Relaxed structures: SrMgZnGe2

Films of SrMgZnGe2 with (100) faces were cut to different thicknesses. Each has the bulk's composition, and bare surfaces. The in-plane lattice was held at the bulk's, and all atoms relaxed.

SrMgZnGe2 (I-4m2), relaxed in r2SCAN+SOC:
{"group": "I-4m2", "cell": {"a": 4.416, "c": 11.115}, "sites": [["Ge", "4e", 0, 0, 0.3846], ["Mg", "2d", 0, 0.5, 0.75], ["Sr", "2a", 0, 0, 0], ["Zn", "2c", 0, 0.5, 0.25]]}

The (100) surface of SrMgZnGe2 (I-4m2), 4.4 Å film, relaxed in r2SCAN:
10
Lattice="11.1095 0 0 0 4.4173 0 0 0 15.1884" pbc="T T F"
Mg 8.695 0 5.874
Ge 10.076 2.209 6.365
Sr 5.057 2.209 6.598
Ge 1.393 2.209 7.11
Zn 2.554 0 7.25
Zn 8.109 2.209 7.938
Ge 6.947 0 8.079
Sr 10.612 0 8.59
Ge 4.521 0 8.824
Mg 3.14 2.209 9.315

The (100) surface of SrMgZnGe2 (I-4m2), 4.4 Å film, relaxed in PBEsol:
10
Lattice="11.1091 0 0 0 4.3769 0 0 0 15.1884" pbc="T T F"
Mg 8.639 0 5.871
Ge 10.077 2.188 6.349
Sr 5.075 2.188 6.635
Ge 1.401 2.188 7.081
Zn 2.58 0 7.237
Zn 8.135 2.188 7.951
Ge 6.955 0 8.107
Sr 10.63 0 8.554
Ge 4.523 0 8.839
Mg 3.085 2.188 9.318

The (100) surface of SrMgZnGe2 (I-4m2), 4.4 Å film, relaxed in r2SCAN+SOC:
10
Lattice="11.1147 0 0 0 4.4162 0 0 0 15.1884" pbc="T T F"
Mg 8.696 0 5.876
Ge 10.08 2.208 6.369
Sr 5.062 2.208 6.594
Ge 1.392 2.208 7.11
Zn 2.556 0 7.246
Zn 8.113 2.208 7.943
Ge 6.95 0 8.079
Sr 10.619 0 8.595
Ge 4.523 0 8.82
Mg 3.139 2.208 9.312

The (100) surface of SrMgZnGe2 (I-4m2), 6.6 Å film, relaxed in r2SCAN:
15
Lattice="11.1095 0 0 0 4.4173 0 0 0 17.3769" pbc="T T F"
Mg 8.513 0 6.208
Ge 1.292 2.209 6.329
Ge 9.926 2.209 6.461
Sr 5.513 2.209 6.637
Zn 2.434 0 6.684
Ge 4.311 0 8.688
Ge 7.04 0 8.688
Sr 10.974 0 8.688
Mg 2.658 2.209 8.688
Zn 8.536 2.209 8.688
Zn 2.434 0 10.693
Sr 5.513 2.209 10.74
Ge 9.926 2.209 10.916
Ge 1.292 2.209 11.048
Mg 8.513 0 11.169

The (100) surface of SrMgZnGe2 (I-4m2), 6.6 Å film, relaxed in PBEsol:
15
Lattice="11.1091 0 0 0 4.3769 0 0 0 17.3769" pbc="T T F"
Mg 8.486 0 6.228
Ge 1.305 2.188 6.298
Ge 9.943 2.188 6.481
Zn 2.451 0 6.72
Sr 5.497 2.188 6.656
Ge 4.319 0 8.688
Ge 7.046 0 8.688
Sr 10.974 0 8.688
Mg 2.629 2.188 8.688
Zn 8.543 2.188 8.688
Zn 2.451 0 10.657
Sr 5.497 2.188 10.721
Ge 9.943 2.188 10.896
Mg 8.486 0 11.149
Ge 1.305 2.188 11.078

The (100) surface of SrMgZnGe2 (I-4m2), 6.6 Å film, relaxed in r2SCAN+SOC:
15
Lattice="11.1147 0 0 0 4.4162 0 0 0 17.3769" pbc="T T F"
Mg 8.518 0 6.209
Ge 1.291 2.208 6.329
Ge 9.931 2.208 6.461
Sr 5.52 2.208 6.642
Zn 2.432 0 6.687
Ge 4.311 0 8.688
Ge 7.045 0 8.688
Sr 10.978 0 8.688
Mg 2.658 2.208 8.688
Zn 8.541 2.208 8.688
Zn 2.432 0 10.69
Sr 5.52 2.208 10.735
Ge 9.931 2.208 10.916
Ge 1.291 2.208 11.048
Mg 8.518 0 11.168

The (100) surface of SrMgZnGe2 (I-4m2), 8.8 Å film, relaxed in r2SCAN:
20
Lattice="11.1095 0 0 0 4.4173 0 0 0 19.5653" pbc="T T F"
Mg 8.633 0 6.164
Ge 1.346 2.209 6.506
Ge 9.934 2.209 6.511
Sr 5.354 2.209 6.586
Zn 2.476 0 6.726
Ge 6.928 0 8.361
Ge 4.275 0 8.608
Zn 8.414 2.209 8.615
Sr 11.042 0 8.737
Mg 2.701 2.209 8.837
Mg 8.256 0 10.728
Sr 5.487 2.209 10.828
Zn 2.86 0 10.95
Ge 9.83 2.209 10.957
Ge 1.373 2.209 11.205
Zn 8.03 2.209 12.839
Sr 10.909 0 12.979
Ge 4.379 0 13.055
Ge 6.901 0 13.059
Mg 3.078 2.209 13.402

The (100) surface of SrMgZnGe2 (I-4m2), 8.8 Å film, relaxed in PBEsol:
20
Lattice="11.1091 0 0 0 4.3769 0 0 0 19.5653" pbc="T T F"
Mg 8.611 0 6.167
Ge 1.352 2.188 6.48
Ge 9.944 2.188 6.539
Sr 5.358 2.188 6.633
Zn 2.484 0 6.78
Ge 6.934 0 8.368
Ge 4.289 0 8.632
Zn 8.413 2.188 8.634
Sr 11.028 0 8.741
Mg 2.687 2.188 8.834
Mg 8.242 0 10.731
Sr 5.473 2.188 10.824
Zn 2.859 0 10.931
Ge 9.844 2.188 10.933
Ge 1.379 2.188 11.197
Zn 8.039 2.188 12.785
Sr 10.912 0 12.933
Ge 4.39 0 13.026
Ge 6.906 0 13.085
Mg 3.057 2.188 13.398

The (100) surface of SrMgZnGe2 (I-4m2), 8.8 Å film, relaxed in r2SCAN+SOC:
20
Lattice="11.1147 0 0 0 4.4162 0 0 0 19.5653" pbc="T T F"
Mg 8.638 0 6.164
Ge 1.346 2.208 6.506
Ge 9.939 2.208 6.51
Sr 5.357 2.208 6.589
Zn 2.476 0 6.728
Ge 6.931 0 8.361
Ge 4.277 0 8.609
Zn 8.419 2.208 8.615
Sr 11.046 0 8.737
Mg 2.701 2.208 8.838
Mg 8.259 0 10.728
Sr 5.489 2.208 10.828
Zn 2.862 0 10.951
Ge 9.834 2.208 10.956
Ge 1.373 2.208 11.205
Zn 8.033 2.208 12.837
Sr 10.914 0 12.977
Ge 4.382 0 13.055
Ge 6.904 0 13.059
Mg 3.08 2.208 13.401

The (100) surface of SrMgZnGe2 (I-4m2), 10.9 Å film, relaxed in r2SCAN:
25
Lattice="11.1095 0 0 0 4.4173 0 0 0 21.7538" pbc="T T F"
Mg 8.572 0 6.188
Ge 1.323 2.209 6.378
Ge 9.916 2.209 6.512
Sr 5.447 2.209 6.575
Zn 2.473 0 6.662
Ge 6.924 0 8.493
Ge 4.301 0 8.637
Sr 11.037 0 8.696
Mg 2.725 2.209 8.687
Zn 8.421 2.209 8.654
Zn 2.76 0 10.877
Mg 8.311 0 10.877
Ge 1.26 2.209 10.877
Sr 5.554 2.209 10.877
Ge 9.811 2.209 10.877
Ge 4.301 0 13.117
Sr 11.037 0 13.058
Mg 2.725 2.209 13.066
Zn 8.421 2.209 13.1
Ge 6.924 0 13.26
Zn 2.473 0 15.092
Sr 5.447 2.209 15.179
Ge 9.916 2.209 15.241
Ge 1.323 2.209 15.375
Mg 8.572 0 15.566

The (100) surface of SrMgZnGe2 (I-4m2), 10.9 Å film, relaxed in PBEsol:
25
Lattice="11.1091 0 0 0 4.3769 0 0 0 21.7538" pbc="T T F"
Mg 8.541 0 6.216
Ge 1.331 2.188 6.388
Sr 5.428 2.188 6.6
Ge 9.938 2.188 6.564
Zn 2.506 0 6.725
Ge 6.916 0 8.498
Ge 4.32 0 8.673
Sr 11.037 0 8.721
Mg 2.728 2.188 8.716
Zn 8.401 2.188 8.683
Zn 2.794 0 10.877
Mg 8.281 0 10.877
Ge 1.24 2.188 10.877
Sr 5.554 2.188 10.877
Ge 9.812 2.188 10.877
Sr 11.037 0 13.033
Mg 2.728 2.188 13.038
Ge 4.32 0 13.081
Zn 8.401 2.188 13.071
Ge 6.916 0 13.256
Zn 2.506 0 15.029
Sr 5.428 2.188 15.154
Ge 9.938 2.188 15.19
Ge 1.331 2.188 15.366
Mg 8.541 0 15.537

The (100) surface of SrMgZnGe2 (I-4m2), 10.9 Å film, relaxed in r2SCAN+SOC:
25
Lattice="11.1147 0 0 0 4.4162 0 0 0 21.7538" pbc="T T F"
Mg 8.574 0 6.192
Ge 1.323 2.208 6.381
Ge 9.922 2.208 6.512
Sr 5.449 2.208 6.577
Zn 2.476 0 6.663
Ge 6.927 0 8.496
Ge 4.303 0 8.637
Sr 11.042 0 8.696
Mg 2.727 2.208 8.689
Zn 8.426 2.208 8.654
Zn 2.763 0 10.877
Mg 8.314 0 10.877
Ge 1.259 2.208 10.877
Sr 5.557 2.208 10.877
Ge 9.816 2.208 10.877
Ge 4.303 0 13.116
Sr 11.042 0 13.058
Mg 2.727 2.208 13.065
Zn 8.426 2.208 13.099
Ge 6.927 0 13.258
Zn 2.476 0 15.091
Sr 5.449 2.208 15.177
Ge 9.922 2.208 15.242
Ge 1.323 2.208 15.373
Mg 8.574 0 15.562
